Relaxed structures: Cd4Zn2S3Te3

In Cd4Zn2S3Te3, every Cd atom was replaced by Mg or Hg. Each began in the structure of Cd4Zn2S3Te3, and the atoms and the lattice relaxed within its symmetry.

Cd4Zn2S3Te3 (P3m1), relaxed in SOGGA (VASP):
{"group": "P3m1", "cell": {"a": 4.239, "c": 20.773}, "sites": [["Cd", "1a", 0, 0, 0.4841], ["Cd", "1b", "1/3", "2/3", 0.1589], ["Cd", "1b", "1/3", "2/3", 0.677], ["Cd", "1c", "2/3", "1/3", 0.8336], ["S", "1a", 0, 0, 0.1227], ["S", "1b", "1/3", "2/3", 0.7972], ["S", "1c", "2/3", "1/3", 0.448], ["Te", "1a", 0, 0, 0.6183], ["Te", "1b", "1/3", "2/3", 0.2935], ["Te", "1c", "2/3", "1/3", 0.9682], ["Zn", "1a", 0, 0, 0.0117], ["Zn", "1c", "2/3", "1/3", 0.337]]}

Cd4Zn2S3Te3 (P3m1), relaxed in HSE06 (VASP):
{"group": "P3m1", "cell": {"a": 4.3, "c": 21.085}, "sites": [["Cd", "1a", 0, 0, 0.4848], ["Cd", "1b", "1/3", "2/3", 0.1592], ["Cd", "1b", "1/3", "2/3", 0.6763], ["Cd", "1c", "2/3", "1/3", 0.8333], ["S", "1a", 0, 0, 0.1226], ["S", "1b", "1/3", "2/3", 0.7965], ["S", "1c", "2/3", "1/3", 0.4484], ["Te", "1a", 0, 0, 0.6188], ["Te", "1b", "1/3", "2/3", 0.2935], ["Te", "1c", "2/3", "1/3", 0.9677], ["Zn", "1a", 0, 0, 0.0115], ["Zn", "1c", "2/3", "1/3", 0.3374]]}

Cd4Zn2S3Te3 (P3m1), relaxed in r2SCANh (VASP):
{"group": "P3m1", "cell": {"a": 4.281, "c": 21.029}, "sites": [["Cd", "1a", 0, 0, 0.4844], ["Cd", "1b", "1/3", "2/3", 0.1593], ["Cd", "1b", "1/3", "2/3", 0.6762], ["Cd", "1c", "2/3", "1/3", 0.8335], ["S", "1a", 0, 0, 0.1225], ["S", "1b", "1/3", "2/3", 0.7964], ["S", "1c", "2/3", "1/3", 0.448], ["Te", "1a", 0, 0, 0.6183], ["Te", "1b", "1/3", "2/3", 0.2938], ["Te", "1c", "2/3", "1/3", 0.9681], ["Zn", "1a", 0, 0, 0.012], ["Zn", "1c", "2/3", "1/3", 0.3376]]}

Mg4Zn2S3Te3 (P3m1), relaxed in HSE06 (VASP):
{"group": "P3m1", "cell": {"a": 4.212, "c": 20.686}, "sites": [["Mg", "1a", 0, 0, 0.485], ["Mg", "1b", "1/3", "2/3", 0.1566], ["Mg", "1b", "1/3", "2/3", 0.6771], ["Mg", "1c", "2/3", "1/3", 0.8283], ["S", "1a", 0, 0, 0.1253], ["S", "1b", "1/3", "2/3", 0.7958], ["S", "1c", "2/3", "1/3", 0.4537], ["Te", "1a", 0, 0, 0.6203], ["Te", "1b", "1/3", "2/3", 0.2923], ["Te", "1c", "2/3", "1/3", 0.9639], ["Zn", "1a", 0, 0, 0.0116], ["Zn", "1c", "2/3", "1/3", 0.34]]}

Mg4Zn2S3Te3 (P3m1), relaxed in r2SCANh (VASP):
{"group": "P3m1", "cell": {"a": 4.198, "c": 20.637}, "sites": [["Mg", "1a", 0, 0, 0.4845], ["Mg", "1b", "1/3", "2/3", 0.1568], ["Mg", "1b", "1/3", "2/3", 0.6766], ["Mg", "1c", "2/3", "1/3", 0.8282], ["S", "1a", 0, 0, 0.1254], ["S", "1b", "1/3", "2/3", 0.7953], ["S", "1c", "2/3", "1/3", 0.4537], ["Te", "1a", 0, 0, 0.6196], ["Te", "1b", "1/3", "2/3", 0.2928], ["Te", "1c", "2/3", "1/3", 0.9642], ["Zn", "1a", 0, 0, 0.0121], ["Zn", "1c", "2/3", "1/3", 0.3408]]}

Hg4Zn2S3Te3 (P3m1), relaxed in SOGGA (VASP):
{"group": "P3m1", "cell": {"a": 4.259, "c": 20.85}, "sites": [["Hg", "1a", 0, 0, 0.4839], ["Hg", "1b", "1/3", "2/3", 0.1601], ["Hg", "1b", "1/3", "2/3", 0.6773], ["Hg", "1c", "2/3", "1/3", 0.8357], ["S", "1a", 0, 0, 0.1218], ["S", "1b", "1/3", "2/3", 0.7967], ["S", "1c", "2/3", "1/3", 0.4464], ["Te", "1a", 0, 0, 0.6177], ["Te", "1b", "1/3", "2/3", 0.2937], ["Te", "1c", "2/3", "1/3", 0.9692], ["Zn", "1a", 0, 0, 0.0117], ["Zn", "1c", "2/3", "1/3", 0.336]]}

Mg4Zn2S3Te3 (P3m1), held on the lattice of Cd4Zn2S3Te3, relaxed in PBEsol (VASP):
{"group": "P3m1", "cell": {"a": 4.256, "c": 20.852}, "sites": [["Mg", "1a", 0, 0, 0.4838], ["Mg", "1b", "1/3", "2/3", 0.1564], ["Mg", "1b", "1/3", "2/3", 0.6771], ["Mg", "1c", "2/3", "1/3", 0.8292], ["S", "1a", 0, 0, 0.1247], ["S", "1b", "1/3", "2/3", 0.7962], ["S", "1c", "2/3", "1/3", 0.4522], ["Te", "1a", 0, 0, 0.6199], ["Te", "1b", "1/3", "2/3", 0.2932], ["Te", "1c", "2/3", "1/3", 0.9657], ["Zn", "1a", 0, 0, 0.0119], ["Zn", "1c", "2/3", "1/3", 0.3396]]}

Mg4Zn2S3Te3 (P3m1), held on the lattice of Cd4Zn2S3Te3, relaxed in HSE06 (VASP):
{"group": "P3m1", "cell": {"a": 4.3, "c": 21.084}, "sites": [["Mg", "1a", 0, 0, 0.4853], ["Mg", "1b", "1/3", "2/3", 0.1568], ["Mg", "1b", "1/3", "2/3", 0.6767], ["Mg", "1c", "2/3", "1/3", 0.8285], ["S", "1a", 0, 0, 0.1247], ["S", "1b", "1/3", "2/3", 0.7952], ["S", "1c", "2/3", "1/3", 0.4531], ["Te", "1a", 0, 0, 0.621], ["Te", "1b", "1/3", "2/3", 0.2929], ["Te", "1c", "2/3", "1/3", 0.9645], ["Zn", "1a", 0, 0, 0.0114], ["Zn", "1c", "2/3", "1/3", 0.3399]]}

Mg4Zn2S3Te3 (P3m1), held on the lattice of Cd4Zn2S3Te3, relaxed in r2SCANh (VASP):
{"group": "P3m1", "cell": {"a": 4.281, "c": 21.03}, "sites": [["Mg", "1a", 0, 0, 0.4848], ["Mg", "1b", "1/3", "2/3", 0.1568], ["Mg", "1b", "1/3", "2/3", 0.6769], ["Mg", "1c", "2/3", "1/3", 0.829], ["S", "1a", 0, 0, 0.1247], ["S", "1b", "1/3", "2/3", 0.7955], ["S", "1c", "2/3", "1/3", 0.4523], ["Te", "1a", 0, 0, 0.6208], ["Te", "1b", "1/3", "2/3", 0.2928], ["Te", "1c", "2/3", "1/3", 0.9652], ["Zn", "1a", 0, 0, 0.0119], ["Zn", "1c", "2/3", "1/3", 0.3392]]}
